Relaxed structures: PbSn3O8

One point defect at a time was put into PbSn3O8: O vacancy (site 3 of 3); Sn vacancy (site 2 of 2). The perfect cell has 24 atoms. Its lattice was held, and the atoms relaxed.

A neutral O vacancy (site 3 of 3) in PbSn3O8 (Cmmm), 24-atom cell, relaxed in PBE:
{"group": "Imm2", "cell": {"a": 6.899, "b": 13.161, "c": 6.924}, "sites": [["O", "2a", 0, 0, 0.3597], ["O", "2b", 0, 0.5, 0.3184], ["O", "2b", 0, 0.5, 0.6919], ["O", "4d", 0, 0.2472, 0.695], ["O", "4d", 0, 0.2565, 0.3036], ["O", "8e", 0.198, 0.369, 0.0055], ["O", "8e", 0.1984, 0.129, 0.0118], ["Pb", "2a", 0, 0, 0.8968], ["Pb", "2b", 0, 0.5, 0.0026], ["Sn", "4d", 0, 0.1362, 0.4802], ["Sn", "4d", 0, 0.2466, 0.0013], ["Sn", "4d", 0, 0.3751, 0.5084]]}

A neutral Sn vacancy (site 2 of 2) in PbSn3O8 (Cmmm), 24-atom cell, spin-polarized, relaxed in PBE:
{"group": "Immm", "cell": {"a": 6.899, "b": 6.924, "c": 13.161}, "sites": [["O", "4g", 0, 0.3209, 0], ["O", "4h", 0, 0.3047, 0.5], ["O", "8l", 0, 0.3137, 0.2492], ["O", "8m", 0.1961, 0, 0.379], ["O", "8m", 0.2054, 0, 0.1212], ["Pb", "4i", 0, 0, 0.2439], ["Sn", "2c", 0, 0, 0.5], ["Sn", "4j", 0, 0.5, 0.1267], ["Sn", "4j", 0, 0.5, 0.3772]]}
